Relaxed structures from a DFT study of interstitial H in YOF (R-3m)

They can include metastable forms and reference structures, such as a clean host or a free molecule. Learned potentials proposed many of the starting structures, and made any amorphous part.

A periodic cell (F22HO22Y22, charge +1), relaxed in r2SCAN:
67
Lattice="7.5924 -6.5752 0 -7.5924 -2.1917 6.2998 -1.8981 -7.6711 -6.2998" pbc="T T T"
F 0.024 -8.817 -5.614
Y 3.799 -13.167 -4.564
Y -1.89 -9.879 -4.565
Y 1.895 -9.873 -4.567
O -0.012 -10.991 -3.989
O 3.797 -10.967 -4.028
O -1.881 -7.691 -4.023
O 1.912 -7.677 -3.996
O 0.029 -13.187 -2.256
O -5.674 -9.863 -2.287
O -1.901 -9.873 -2.292
O 1.888 -9.871 -2.305
O 5.681 -9.854 -2.294
O -3.777 -6.582 -2.293
O 0.002 -6.58 -2.28
Y 3.775 -10.951 -1.771
Y -1.883 -7.692 -1.755
Y -0.013 -4.378 -1.759
Y 0.006 -10.962 -1.718
Y -3.785 -10.922 -1.714
Y -5.643 -7.672 -1.724
Y 1.89 -7.691 -1.724
Y 5.699 -7.67 -1.71
Y -1.73 -14.31 -1.587
F -5.641 -12.078 -0.719
F -1.91 -12.074 -0.696
F 1.906 -12.052 -0.68
F -3.782 -8.787 -0.69
F 0.009 -8.785 -0.683
F 3.771 -8.748 -0.677
F -1.91 -5.464 -0.73
F 1.875 -5.506 -0.656
F -0.003 -2.202 -0.682
F -7.527 -8.799 -0.631
F -1.889 -7.661 0.642
F -3.804 -4.365 0.643
F -1.865 -14.254 0.71
F -0.009 -10.962 0.695
F -3.781 -10.949 0.694
F -5.645 -7.658 0.709
F 1.848 -7.661 0.747
F 5.69 -7.73 0.725
F -0.004 -4.403 0.655
F 3.768 -4.392 0.691
Y -1.931 -5.421 1.515
Y -1.894 -12.039 1.745
Y 3.787 -8.764 1.749
Y -5.688 -5.483 1.735
Y -7.567 -8.78 1.764
Y -3.784 -8.753 1.756
Y -0.005 -8.758 1.769
Y 1.873 -5.495 1.775
O 1.903 -9.88 2.306
O -1.89 -9.838 2.319
O -7.584 -6.576 2.288
O 3.792 -6.574 2.297
O -3.725 -6.534 2.324
O -1.902 -3.357 2.322
O -0.126 -6.542 2.388
H -1.656 -6.295 3.515
O -3.809 -8.764 4.022
O 0.046 -8.768 4.048
O -5.701 -5.506 4.021
O -1.891 -5.593 4.14
Y -3.902 -6.635 4.64
Y -5.669 -3.317 4.573
F -1.887 -7.724 5.661

A periodic cell (F22HO22Y22, charge +1), relaxed in HSE06:
67
Lattice="7.5924 -6.5752 0 -7.5924 -2.1917 6.2998 -1.8981 -7.6711 -6.2998" pbc="T T T"
F 0.008 -8.757 -5.608
Y 1.901 -9.849 -4.562
Y 3.778 -13.153 -4.536
Y -1.879 -9.856 -4.534
O 3.797 -10.975 -3.99
O 0.009 -10.934 -3.991
O -1.913 -7.67 -3.996
O 1.876 -7.638 -4.006
O 5.696 -9.753 -2.361
O 0.001 -13.13 -2.293
O -1.892 -9.851 -2.263
O -5.685 -9.847 -2.28
O 1.907 -9.831 -2.304
O -3.8 -6.564 -2.278
O -0.006 -6.565 -2.288
Y 1.906 -7.65 -1.754
Y -3.8 -10.951 -1.737
Y 0.017 -10.944 -1.737
Y 3.791 -10.933 -1.735
Y -5.703 -7.651 -1.745
Y -1.902 -7.648 -1.734
Y 0.004 -4.36 -1.747
Y 5.693 -7.648 -1.624
F -5.71 -12.058 -0.71
F -1.899 -12.053 -0.668
F 1.911 -12.023 -0.691
F -7.64 -8.775 -0.717
F 0.01 -8.75 -0.662
F 3.797 -8.748 -0.676
F 1.935 -5.47 -0.734
F -1.899 -5.388 -0.725
F -0.001 -2.167 -0.668
F -3.782 -8.757 -0.646
F -1.909 -14.262 0.691
F -3.825 -10.976 0.686
F 0.016 -10.949 0.695
F 5.691 -7.655 0.67
F -5.74 -7.646 0.67
F -1.888 -7.582 0.674
F 1.925 -7.629 0.68
F -3.794 -4.358 0.701
F 0.025 -4.373 0.681
F 3.795 -4.363 0.695
H -1.899 -9.844 0.995
Y -1.905 -12.191 1.72
Y -7.621 -8.78 1.748
Y -3.938 -8.662 1.711
Y 0.136 -8.658 1.713
Y -5.716 -5.432 1.737
Y -1.897 -5.45 1.73
Y 1.921 -5.434 1.743
Y 3.822 -8.754 1.76
O -1.907 -9.827 1.952
O 1.921 -9.816 2.303
O -7.603 -6.591 2.297
O 3.798 -6.565 2.303
O -3.832 -6.538 2.292
O 0.031 -6.536 2.296
O -1.881 -3.265 2.299
O -3.727 -8.786 3.938
O -0.075 -8.786 3.939
O -5.712 -5.451 3.991
O -1.897 -5.472 3.986
Y -3.795 -6.55 4.549
Y -0.006 -6.56 4.541
Y -5.697 -3.275 4.564
F -1.906 -7.65 5.621

A periodic cell (F22HO22Y22, net moment 1 μB), relaxed in HSE06:
67
Lattice="7.5924 -6.5752 0 -7.5924 -2.1917 6.2998 -1.8981 -7.6711 -6.2998" pbc="T T T"
F 0 -8.769 -5.613
Y 3.796 -13.16 -4.561
Y -1.893 -9.864 -4.56
Y 1.894 -9.864 -4.559
O 0.001 -10.96 -4.004
O 3.797 -10.972 -4.013
O -1.898 -7.672 -4.004
O 1.888 -7.664 -4.012
H 3.797 -8.767 -3.152
O 0.001 -13.152 -2.299
O -5.693 -9.864 -2.295
O -1.898 -9.863 -2.298
O 1.887 -9.87 -2.29
O 5.707 -9.869 -2.291
O -3.794 -6.576 -2.3
O 0.001 -6.575 -2.3
Y -3.796 -10.957 -1.748
Y -0.007 -10.964 -1.74
Y 3.797 -10.964 -1.743
Y -5.691 -7.669 -1.742
Y -1.896 -7.669 -1.742
Y 1.897 -7.67 -1.744
Y 5.7 -7.669 -1.744
Y 0.01 -4.389 -1.741
F -5.695 -12.056 -0.69
F -1.895 -12.057 -0.691
F 1.9 -12.057 -0.691
F -7.592 -8.768 -0.692
F -3.795 -8.762 -0.691
F 0 -8.765 -0.689
F 3.796 -8.766 -0.668
F -1.895 -5.48 -0.691
F 1.897 -5.479 -0.692
F 0.003 -2.19 -0.69
F -1.894 -14.247 0.688
F -3.794 -10.958 0.665
F 0.002 -10.961 0.685
F -5.695 -7.67 0.687
F -1.898 -7.668 0.687
F 1.897 -7.669 0.688
F 5.698 -7.669 0.686
F -3.795 -4.387 0.687
F 0.003 -4.383 0.688
F 3.794 -4.386 0.687
Y -1.894 -12.055 1.74
Y -7.6 -8.761 1.738
Y -3.795 -8.762 1.739
Y 0.009 -8.761 1.737
Y 3.798 -8.769 1.744
Y -5.694 -5.481 1.738
Y -1.899 -5.481 1.738
Y 1.901 -5.478 1.742
O -1.885 -9.855 2.287
O 1.901 -9.862 2.295
O -7.591 -6.574 2.296
O -3.796 -6.574 2.296
O 0.002 -6.573 2.295
O 3.798 -6.577 2.296
O -1.896 -3.287 2.292
O -3.794 -8.753 4.009
O 0.002 -8.766 4
O -5.692 -5.478 4
O -1.897 -5.477 4
Y -3.794 -6.565 4.557
Y 0 -6.577 4.555
Y -5.696 -3.286 4.557
F -1.894 -7.669 5.61

A periodic cell (F22HO22Y22, charge -1), relaxed in HSE06:
67
Lattice="7.5924 -6.5752 0 -7.5924 -2.1917 6.2998 -1.8981 -7.6711 -6.2998" pbc="T T T"
F -0.004 -8.772 -5.616
Y 3.795 -13.187 -4.571
Y -1.881 -9.866 -4.569
Y 1.961 -9.823 -4.504
O 3.796 -11.055 -4.04
O 0.002 -10.96 -4.007
O -1.903 -7.682 -4.005
O 1.815 -7.62 -4.04
H 3.8 -8.76 -3.157
O -0.002 -13.162 -2.295
O -5.694 -9.861 -2.29
O -1.907 -9.861 -2.3
O 1.814 -9.913 -2.263
O 5.778 -9.912 -2.26
O -3.792 -6.572 -2.295
O 0.005 -6.585 -2.294
Y -3.797 -10.952 -1.755
Y 3.798 -10.888 -1.797
Y 1.965 -7.713 -1.799
Y 5.636 -7.71 -1.798
Y -0.033 -10.979 -1.729
Y -5.677 -7.658 -1.731
Y -1.894 -7.66 -1.734
Y 0.036 -4.411 -1.739
F -1.912 -12.062 -0.684
F 1.901 -12.064 -0.688
F -5.689 -12.039 -0.677
F -7.593 -8.768 -0.692
F -3.795 -8.765 -0.688
F -0.003 -8.759 -0.682
F -1.901 -5.482 -0.685
F 1.903 -5.481 -0.68
F 0.013 -2.191 -0.682
F 3.793 -8.766 -0.635
F -3.79 -10.952 0.631
F -1.897 -14.243 0.675
F 0.004 -10.964 0.679
F -5.697 -7.665 0.678
F -1.901 -7.661 0.683
F 1.913 -7.664 0.681
F 5.695 -7.689 0.673
F -3.796 -4.382 0.679
F 0.002 -4.388 0.687
F 3.79 -4.383 0.684
Y -7.626 -8.738 1.736
Y 0.036 -8.747 1.726
Y -5.696 -5.492 1.729
Y -1.912 -5.494 1.729
Y 1.908 -5.468 1.739
Y -1.964 -12.014 1.797
Y -3.797 -8.84 1.797
Y 3.799 -8.773 1.752
O 1.91 -9.865 2.296
O -1.813 -9.811 2.259
O -7.596 -6.564 2.292
O -3.799 -6.575 2.29
O 0.004 -6.564 2.293
O 3.795 -6.583 2.3
O -1.896 -3.291 2.286
O 0.001 -8.768 4.004
O -3.792 -8.67 4.037
O -5.687 -5.469 4
O -1.893 -5.472 3.996
Y -0.007 -6.588 4.558
Y -3.792 -6.537 4.566
Y -5.709 -3.285 4.565
F -1.889 -7.674 5.613

A periodic cell (F22HO22Y22, charge +1), relaxed in DD-RSH-CAM:
67
Lattice="7.5924 -6.5752 0 -7.5924 -2.1917 6.2998 -1.8981 -7.6711 -6.2998" pbc="T T T"
F 0.008 -8.756 -5.605
Y 1.903 -9.847 -4.563
Y 3.78 -13.152 -4.535
Y -1.879 -9.858 -4.533
O 3.798 -10.976 -3.988
O 0.012 -10.933 -3.989
O -1.912 -7.671 -3.993
O 1.876 -7.635 -4.004
O 5.696 -9.749 -2.362
O 0.003 -13.129 -2.294
O -1.891 -9.85 -2.265
O -5.686 -9.848 -2.281
O 1.908 -9.832 -2.305
O -3.801 -6.565 -2.28
O -0.004 -6.565 -2.289
Y 1.907 -7.652 -1.754
Y -3.799 -10.95 -1.737
Y 0.016 -10.943 -1.735
Y 3.793 -10.933 -1.735
Y -5.703 -7.653 -1.743
Y -1.901 -7.647 -1.733
Y 0.002 -4.36 -1.746
Y 5.693 -7.648 -1.617
F -5.712 -12.06 -0.714
F -1.9 -12.056 -0.668
F 1.913 -12.022 -0.694
F -7.642 -8.776 -0.72
F 0.014 -8.75 -0.661
F 3.799 -8.747 -0.675
F 1.937 -5.47 -0.737
F -1.899 -5.386 -0.728
F -0.003 -2.166 -0.668
F -3.784 -8.756 -0.646
F -1.908 -14.259 0.695
F -3.828 -10.978 0.685
F 0.019 -10.952 0.695
F 5.69 -7.654 0.673
F -5.736 -7.648 0.673
F -1.888 -7.58 0.672
F 1.922 -7.63 0.684
F -3.793 -4.358 0.704
F 0.025 -4.374 0.682
F 3.794 -4.363 0.698
H -1.9 -9.843 0.985
Y -1.906 -12.191 1.72
Y -7.622 -8.78 1.749
Y -3.937 -8.663 1.711
Y 0.134 -8.658 1.713
Y -1.896 -5.452 1.73
Y -5.717 -5.431 1.737
Y 1.919 -5.433 1.744
Y 3.823 -8.755 1.762
O -1.907 -9.827 1.939
O 1.921 -9.814 2.304
O -7.605 -6.592 2.299
O 3.798 -6.564 2.305
O -3.835 -6.538 2.292
O 0.033 -6.537 2.298
O -1.881 -3.267 2.301
O -3.726 -8.787 3.938
O -0.077 -8.787 3.938
O -1.898 -5.472 3.984
O -5.714 -5.449 3.989
Y -3.795 -6.551 4.548
Y -0.006 -6.56 4.54
Y -5.699 -3.274 4.564
F -1.906 -7.652 5.622

A periodic cell (F22HO22Y22, net moment 1 μB), relaxed in DD-RSH-CAM:
67
Lattice="7.5924 -6.5752 0 -7.5924 -2.1917 6.2998 -1.8981 -7.6711 -6.2998" pbc="T T T"
F 0 -8.77 -5.611
Y 3.796 -13.16 -4.561
Y -1.896 -9.864 -4.56
Y 1.899 -9.863 -4.559
O 0.001 -10.959 -4.004
O 3.797 -10.976 -4.011
O -1.897 -7.672 -4.002
O 1.885 -7.663 -4.01
H 3.797 -8.767 -3.152
O 0.002 -13.152 -2.3
O -5.692 -9.864 -2.298
O -1.898 -9.864 -2.299
O 1.884 -9.872 -2.292
O 5.71 -9.871 -2.293
O -3.795 -6.575 -2.299
O 0.001 -6.576 -2.3
Y -3.795 -10.957 -1.745
Y -0.007 -10.964 -1.741
Y 3.797 -10.959 -1.744
Y -5.692 -7.671 -1.743
Y -1.897 -7.671 -1.743
Y 1.9 -7.672 -1.745
Y 5.696 -7.671 -1.744
Y 0.009 -4.388 -1.742
F -5.696 -12.057 -0.69
F -1.894 -12.057 -0.692
F 1.901 -12.058 -0.692
F -7.592 -8.768 -0.692
F -3.795 -8.761 -0.692
F 0 -8.764 -0.69
F 3.796 -8.766 -0.668
F -1.897 -5.481 -0.692
F 1.896 -5.479 -0.693
F 0.004 -2.189 -0.692
F -1.893 -14.247 0.689
F -3.794 -10.958 0.665
F 0.003 -10.961 0.686
F -5.694 -7.669 0.688
F -1.899 -7.667 0.689
F 1.896 -7.668 0.689
F 5.699 -7.668 0.687
F -3.795 -4.389 0.688
F 0.002 -4.383 0.689
F 3.793 -4.386 0.688
Y -1.898 -12.053 1.741
Y -7.599 -8.762 1.738
Y -3.795 -8.767 1.74
Y 0.009 -8.762 1.737
Y 3.798 -8.768 1.742
Y -5.693 -5.479 1.74
Y -1.898 -5.479 1.74
Y 1.9 -5.479 1.742
O -1.881 -9.854 2.289
O 1.901 -9.862 2.296
O -7.591 -6.574 2.296
O -3.795 -6.575 2.295
O 0.001 -6.574 2.297
O 3.797 -6.577 2.297
O -1.897 -3.287 2.295
O 0.001 -8.767 4
O -3.794 -8.749 4.007
O -5.693 -5.478 3.999
O -1.897 -5.478 3.999
Y -3.794 -6.566 4.557
Y 0.001 -6.576 4.555
Y -5.694 -3.286 4.556
F -1.893 -7.669 5.608

A periodic cell (F22HO22Y22, charge -1), relaxed in DD-RSH-CAM:
67
Lattice="7.5924 -6.5752 0 -7.5924 -2.1917 6.2998 -1.8981 -7.6711 -6.2998" pbc="T T T"
F -0.007 -8.773 -5.617
Y 3.794 -13.18 -4.57
Y -1.883 -9.864 -4.569
Y 1.959 -9.825 -4.505
O 3.798 -11.053 -4.037
O -0.003 -10.961 -4.006
O -1.903 -7.679 -4.003
O 1.818 -7.622 -4.037
H 3.791 -8.776 -3.151
O 0 -13.16 -2.297
O -5.691 -9.862 -2.297
O -1.906 -9.863 -2.301
O 1.817 -9.912 -2.266
O 5.777 -9.909 -2.265
O -3.792 -6.577 -2.295
O 0 -6.581 -2.296
Y -3.795 -10.954 -1.75
Y 3.8 -10.892 -1.796
Y 1.962 -7.709 -1.799
Y 5.633 -7.706 -1.798
Y -0.026 -10.974 -1.729
Y -5.678 -7.66 -1.731
Y -1.895 -7.661 -1.733
Y 0.029 -4.406 -1.738
F -1.907 -12.06 -0.69
F 1.904 -12.067 -0.689
F -5.689 -12.044 -0.684
F -7.591 -8.769 -0.695
F -3.795 -8.767 -0.69
F -0.006 -8.758 -0.683
F -1.898 -5.486 -0.683
F 1.893 -5.476 -0.681
F 0.013 -2.186 -0.684
F 3.792 -8.767 -0.639
F -3.791 -10.955 0.634
F -1.89 -14.247 0.678
F 0.01 -10.966 0.677
F -5.695 -7.663 0.679
F -1.9 -7.658 0.685
F 1.908 -7.665 0.686
F 5.693 -7.682 0.678
F -3.796 -4.382 0.683
F 0.001 -4.384 0.691
F 3.786 -4.386 0.684
Y 0.03 -8.751 1.725
Y 3.799 -8.772 1.746
Y -7.619 -8.743 1.735
Y -5.696 -5.489 1.73
Y -1.911 -5.491 1.728
Y 1.906 -5.468 1.739
Y -1.96 -12.013 1.796
Y -3.793 -8.84 1.797
O 1.91 -9.862 2.298
O -1.81 -9.813 2.263
O -7.592 -6.568 2.293
O -3.798 -6.573 2.291
O 0.003 -6.567 2.295
O 3.795 -6.583 2.302
O -1.898 -3.289 2.293
O 0.005 -8.766 4.004
O -3.795 -8.67 4.033
O -5.689 -5.471 4
O -1.895 -5.474 3.994
Y -0.005 -6.586 4.558
Y -3.794 -6.545 4.566
Y -5.707 -3.285 4.565
F -1.885 -7.668 5.613
